Computed properties of Ba2LiCuAs2 (C2/m)

Ba2LiCuAs2 was derived from BaCuAs (Cmcm) by making a 1 + 1 superlattice of Cu and Li (001) planes (on the ordered crystal's own axes).

Structure relaxed by r2SCAN in the program VASP. Also run on that structure: the hybrid HSE06 (VASP). Relaxed separately: PBEsol (GPAW) and the machine-learned potential PET-MAD-S 1.6.

Computing times, on virtual CPUs of a shared Intel Xeon server
Method | k-points | One run
r2SCAN (VASP) | 6×5×6 | not given
r2SCAN (GPAW) | 6×5×6 | 2.6 min on 8 CPUs
PBEsol (GPAW) | 6×5×6 | 2.5 min on 2 CPUs
r2SCAN-L (VASP) | 6×5×6 | not given
HSE06 (VASP) | 3×3×3 | not given
PET-MAD-S 1.6 | n/a | under 1 s on 1 CPU
One run is the wall time to compute the 6-atom cell from scratch, at fixed geometry with those k-points, plus any analysis of its bands, orbitals and charges, which differs between methods.

Band gap (eV): r2SCAN gives 0.54, HSE06 gives 0.87, PBEsol gives 0.12
Formation energy (eV/atom): r2SCAN gives −0.954, PBEsol gives −0.738, PET-MAD-S 1.6 gives −0.960
Volume per atom (Å³): r2SCAN gives 30.41, PBEsol gives 29.61, PET-MAD-S 1.6 gives 30.18
Bulk modulus (GPa): PET-MAD-S 1.6 gives 35
Harmonic-mean electron mass (m_e): r2SCAN gives 0.261
Harmonic-mean hole mass (m_e): r2SCAN gives 0.43

In r2SCAN the gap is indirect; the valence edge is mainly As p and Cu d.

At 0 K, PET-MAD-S 1.6 finds no imaginary vibration in a supercell of 48 atoms.

The crystal is monoclinic (C2/m). Its primitive cell in POSCAR format:
Ba2LiCuAs2
1.0
-1.5439 4.6562 0
0.0575 0.0191 4.9054
6.4273 4.7153 0.0897
Li Cu As Ba
1 1 2 2
Direct
0 0.5 0
0 0 0
0.8672 0.7656 0.2656
0.1328 0.2344 0.7344
0.6518 0.7556 0.6964
0.3482 0.2444 0.3036